Relaxed structures: LaH2

Biaxial strain was applied to LaH2 in the (110) plane. Positive strain is tensile. The atoms and the rest of the lattice relaxed, so that the only stress is the imposed one.

LaH2 (Fm-3m), relaxed in MS-PBEl (VASP):
{"group": "Fm-3m", "cell": {"a": 5.664}, "sites": [["H", "8c", 0.25, 0.25, 0.25], ["La", "4a", 0, 0, 0]]}

LaH2 (Fm-3m), relaxed in r2SCAN+D4 (our DFT code):
{"group": "Fm-3m", "cell": {"a": 5.635}, "sites": [["H", "8c", 0.25, 0.25, 0.25], ["La", "4a", 0, 0, 0]]}

LaH2 (Fm-3m), relaxed in HISS (our DFT code):
{"group": "Fm-3m", "cell": {"a": 5.655}, "sites": [["H", "8c", 0.25, 0.25, 0.25], ["La", "4a", 0, 0, 0]]}

LaH2 (Fm-3m), +1% biaxial strain in the (110) plane, relaxed in r2SCAN (our DFT code):
{"group": "Immm", "cell": {"a": 3.985, "b": 4.047, "c": 5.723}, "sites": [["H", "4j", 0, 0.5, 0.2478], ["La", "2a", 0, 0, 0]]}

LaH2 (Fm-3m), +1% biaxial strain in the (110) plane, relaxed in PBEsol (our DFT code):
{"group": "Immm", "cell": {"a": 3.931, "b": 3.996, "c": 5.651}, "sites": [["H", "4j", 0, 0.5, 0.2472], ["La", "2a", 0, 0, 0]]}

LaH2 (Fm-3m), +1% biaxial strain in the (110) plane, relaxed in LDA (GPAW):
{"group": "Immm", "cell": {"a": 3.901, "b": 3.967, "c": 5.611}, "sites": [["H", "4j", 0, 0.5, 0.2469], ["La", "2a", 0, 0, 0]]}

LaH2 (Fm-3m), +1% biaxial strain in the (110) plane, relaxed in MS-PBEl (VASP):
{"group": "Immm", "cell": {"a": 3.984, "b": 4.045, "c": 5.72}, "sites": [["H", "4j", 0, 0.5, 0.2479], ["La", "2a", 0, 0, 0]]}

LaH2 (Fm-3m), +1% biaxial strain in the (110) plane, relaxed in r2SCAN+D4 (our DFT code):
{"group": "Immm", "cell": {"a": 3.964, "b": 4.025, "c": 5.692}, "sites": [["H", "4j", 0, 0.5, 0.2478], ["La", "2a", 0, 0, 0]]}

LaH2 (Fm-3m), +1% biaxial strain in the (110) plane, relaxed in HSE06 (our DFT code):
{"group": "Immm", "cell": {"a": 3.975, "b": 4.036, "c": 5.708}, "sites": [["H", "4j", 0, 0.5, 0.2478], ["La", "2a", 0, 0, 0]]}

LaH2 (Fm-3m), +1% biaxial strain in the (110) plane, relaxed in HISS (our DFT code):
{"group": "Immm", "cell": {"a": 3.978, "b": 4.038, "c": 5.711}, "sites": [["H", "4j", 0, 0.5, 0.2479], ["La", "2a", 0, 0, 0]]}

LaH2 (Fm-3m), +2% biaxial strain in the (110) plane, relaxed in r2SCAN (our DFT code):
{"group": "Immm", "cell": {"a": 3.964, "b": 4.087, "c": 5.78}, "sites": [["H", "4j", 0, 0.5, 0.2459], ["La", "2a", 0, 0, 0]]}

LaH2 (Fm-3m), +2% biaxial strain in the (110) plane, relaxed in PBEsol (our DFT code):
{"group": "Immm", "cell": {"a": 3.907, "b": 4.036, "c": 5.707}, "sites": [["H", "4j", 0, 0.5, 0.2447], ["La", "2a", 0, 0, 0]]}

LaH2 (Fm-3m), +2% biaxial strain in the (110) plane, relaxed in LDA (GPAW):
{"group": "Immm", "cell": {"a": 3.874, "b": 4.007, "c": 5.666}, "sites": [["H", "4j", 0, 0.5, 0.2441], ["La", "2a", 0, 0, 0]]}

LaH2 (Fm-3m), +2% biaxial strain in the (110) plane, relaxed in MS-PBEl (VASP):
{"group": "Immm", "cell": {"a": 3.963, "b": 4.085, "c": 5.777}, "sites": [["H", "4j", 0, 0.5, 0.246], ["La", "2a", 0, 0, 0]]}

LaH2 (Fm-3m), +2% biaxial strain in the (110) plane, relaxed in r2SCAN+D4 (our DFT code):
{"group": "Immm", "cell": {"a": 3.943, "b": 4.065, "c": 5.748}, "sites": [["H", "4j", 0, 0.5, 0.2458], ["La", "2a", 0, 0, 0]]}

LaH2 (Fm-3m), +2% biaxial strain in the (110) plane, relaxed in HSE06 (our DFT code):
{"group": "Immm", "cell": {"a": 3.954, "b": 4.076, "c": 5.765}, "sites": [["H", "4j", 0, 0.5, 0.2458], ["La", "2a", 0, 0, 0]]}

LaH2 (Fm-3m), +2% biaxial strain in the (110) plane, relaxed in HISS (our DFT code):
{"group": "Immm", "cell": {"a": 3.958, "b": 4.078, "c": 5.768}, "sites": [["H", "4j", 0, 0.5, 0.2461], ["La", "2a", 0, 0, 0]]}

LaH2 (Fm-3m), +3% biaxial strain in the (110) plane, relaxed in r2SCAN (our DFT code):
{"group": "Immm", "cell": {"a": 3.944, "b": 4.127, "c": 5.836}, "sites": [["H", "4j", 0, 0.5, 0.2441], ["La", "2a", 0, 0, 0]]}

LaH2 (Fm-3m), +3% biaxial strain in the (110) plane, relaxed in PBEsol (our DFT code):
{"group": "Immm", "cell": {"a": 3.883, "b": 4.075, "c": 5.763}, "sites": [["H", "4j", 0, 0.5, 0.2424], ["La", "2a", 0, 0, 0]]}

LaH2 (Fm-3m), +3% biaxial strain in the (110) plane, relaxed in LDA (GPAW):
{"group": "Immm", "cell": {"a": 3.848, "b": 4.046, "c": 5.722}, "sites": [["H", "4j", 0, 0.5, 0.2415], ["La", "2a", 0, 0, 0]]}

LaH2 (Fm-3m), +3% biaxial strain in the (110) plane, relaxed in MS-PBEl (VASP):
{"group": "Immm", "cell": {"a": 3.944, "b": 4.125, "c": 5.834}, "sites": [["H", "4j", 0, 0.5, 0.2443], ["La", "2a", 0, 0, 0]]}

LaH2 (Fm-3m), +3% biaxial strain in the (110) plane, relaxed in r2SCAN+D4 (our DFT code):
{"group": "Immm", "cell": {"a": 3.923, "b": 4.104, "c": 5.805}, "sites": [["H", "4j", 0, 0.5, 0.244], ["La", "2a", 0, 0, 0]]}

LaH2 (Fm-3m), +3% biaxial strain in the (110) plane, relaxed in HSE06 (our DFT code):
{"group": "Immm", "cell": {"a": 3.935, "b": 4.116, "c": 5.821}, "sites": [["H", "4j", 0, 0.5, 0.2441], ["La", "2a", 0, 0, 0]]}

LaH2 (Fm-3m), +3% biaxial strain in the (110) plane, relaxed in HISS (our DFT code):
{"group": "Immm", "cell": {"a": 3.939, "b": 4.118, "c": 5.824}, "sites": [["H", "4j", 0, 0.5, 0.2445], ["La", "2a", 0, 0, 0]]}

LaH2 (Fm-3m), +3% biaxial strain in the (110) plane, other dimensions held, relaxed in r2SCAN (our DFT code):
{"group": "Immm", "cell": {"a": 4.007, "b": 4.127, "c": 5.836}, "sites": [["H", "4j", 0, 0.5, 0.2464], ["La", "2a", 0, 0, 0]]}

LaH2 (Fm-3m), +3% biaxial strain in the (110) plane, other dimensions held, relaxed in PBEsol (our DFT code):
{"group": "Immm", "cell": {"a": 3.956, "b": 4.075, "c": 5.763}, "sites": [["H", "4j", 0, 0.5, 0.2456], ["La", "2a", 0, 0, 0]]}

LaH2 (Fm-3m), +3% biaxial strain in the (110) plane, other dimensions held, relaxed in LDA (GPAW):
{"group": "Immm", "cell": {"a": 3.928, "b": 4.046, "c": 5.722}, "sites": [["H", "4j", 0, 0.5, 0.2452], ["La", "2a", 0, 0, 0]]}

LaH2 (Fm-3m), +3% biaxial strain in the (110) plane, other dimensions held, relaxed in MS-PBEl (VASP):
{"group": "Immm", "cell": {"a": 4.005, "b": 4.125, "c": 5.834}, "sites": [["H", "4j", 0, 0.5, 0.2465], ["La", "2a", 0, 0, 0]]}

LaH2 (Fm-3m), +3% biaxial strain in the (110) plane, other dimensions held, relaxed in r2SCAN+D4 (our DFT code):
{"group": "Immm", "cell": {"a": 3.985, "b": 4.104, "c": 5.805}, "sites": [["H", "4j", 0, 0.5, 0.2463], ["La", "2a", 0, 0, 0]]}

LaH2 (Fm-3m), +3% biaxial strain in the (110) plane, other dimensions held, relaxed in HSE06 (our DFT code):
{"group": "Immm", "cell": {"a": 3.996, "b": 4.116, "c": 5.821}, "sites": [["H", "4j", 0, 0.5, 0.2464], ["La", "2a", 0, 0, 0]]}

LaH2 (Fm-3m), +3% biaxial strain in the (110) plane, other dimensions held, relaxed in HISS (our DFT code):
{"group": "Immm", "cell": {"a": 3.998, "b": 4.118, "c": 5.824}, "sites": [["H", "4j", 0, 0.5, 0.2466], ["La", "2a", 0, 0, 0]]}
